Mo2CoPtAl8 (R3)

The starting structure is that of MoAl5 (R-3c), with 1/10 of the Al replaced by Pt and 1/10 of the Al replaced by Co in one ordered arrangement.

How was it computed?
The geometry is from r2SCAN (VASP, 450 eV cutoff) under symmetry constraints. Values from PBEsol (Quantum ESPRESSO) and the machine-learned potential PET-OMat-S follow a separate relaxation.

Computing times, on virtual CPUs of a shared AMD EPYC server
Method | k-points | One run
r2SCAN (VASP) | 7×7×7 | not given
r2SCAN (GPAW) | 7×7×7 | 22 min on 8 CPUs
PBEsol (Quantum ESPRESSO) | 7×7×7 | not given
PET-OMat-S | n/a | under 1 s on 1 CPU
One run is the wall time to compute the 12-atom cell from scratch, at fixed geometry with those k-points, plus any analysis of its bands, orbitals and charges, which differs between methods.

The properties listed below are for a state with no moment on Co. The density of states is a broadened average over interpolated bands, and can be 20% or more from the value at the Fermi level itself.

Where are the atoms?
data_Mo2CoPtAl8
_symmetry_space_group_name_H-M 'R3'
_symmetry_Int_Tables_number 146
_cell_length_a 4.881
_cell_length_b 4.881
_cell_length_c 25.481
_cell_angle_alpha 90
_cell_angle_beta 90
_cell_angle_gamma 120
loop_
_atom_site_label
_atom_site_fract_x
_atom_site_fract_y
_atom_site_fract_z
Al1 0 0 0.6673
Al2 0.6635 0.0152 0.2457
Al3 0.3289 0.0071 0.0878
Al4 0 0 0.3321
Co1 0 0 0.8295
Mo1 0 0 0.4998
Mo2 0 0 0.0005
Pt1 0 0 0.1704

What is known of its stability?
At 0 K, PET-OMat-S finds no imaginary vibration in a supercell of 48 atoms.

What does the calculation predict?
Property | Method and value
Formation energy (eV/atom) | r2SCAN gives −0.342, PBEsol gives −0.325, PET-OMat-S gives −0.328
Volume per atom (Å³) | r2SCAN gives 14.60, PBEsol gives 14.54, PET-OMat-S gives 14.90
Bulk modulus (GPa) | PET-OMat-S gives 140
Density of states within 0.4 eV of E_F (states/eV per atom) | r2SCAN gives 0.34, PBEsol gives 0.39

It has no band gap in r2SCAN, and the states at the Fermi level are mainly Mo d and Co d.